Ta3Ti2C5 (C2/m)

The starting structure is that of TaC (Fm-3m), with 2/5 of the Ta replaced by Ti in one ordered arrangement.

How was it computed?
We optimised the atoms and lattice with plane-wave PBEsol in GPAW, keeping the symmetry. For comparison we relaxed it with the machine-learned potential PET-OMAD-S.

Computing times, on virtual CPUs of a shared server
Method | k-points | One run
PBEsol (GPAW) | 11×11×11 | 7.7 min on 8 CPUs
r2SCAN+rVV10 (VASP) | 11×11×11 | not given
PET-OMAD-S | n/a | under 1 s on 1 CPU
One run is the wall time to compute the 10-atom cell from scratch, at fixed geometry with those k-points, plus any analysis of its bands, orbitals and charges, which differs between methods.

The density of states is a broadened average over interpolated bands, and can be 20% or more from the value at the Fermi level itself. The formation energy's elemental references include diamond-cubic C. The k-mesh alone can make changes of about 3% in the density of states, so its trend here is hardly resolved.

Where are the atoms?
data_Ta3Ti2C5
_symmetry_space_group_name_H-M 'C2/m'
_symmetry_Int_Tables_number 12
_cell_length_a 10.292
_cell_length_b 3.108
_cell_length_c 7.606
_cell_angle_alpha 90
_cell_angle_beta 119.52
_cell_angle_gamma 90
loop_
_atom_site_label
_atom_site_fract_x
_atom_site_fract_y
_atom_site_fract_z
C1 0.2014 0 0.2984
C2 0.3975 0 0.0994
C3 0 0 0.5
Ti1 0.7986 0 0.1961
Ta1 0 0 0
Ta2 0.4009 0 0.5987

What does the calculation predict?
Method | Formation energy (eV/atom) | Bulk modulus (GPa) | Density of states within 0.4 eV of E_F (states/eV per atom)
PBEsol | −0.822 | n/a | 0.30
PET-OMAD-S | −0.856 | 272 | n/a

What is known of its stability?
At 0 K, PET-OMAD-S finds no imaginary vibration in a supercell of 40 atoms.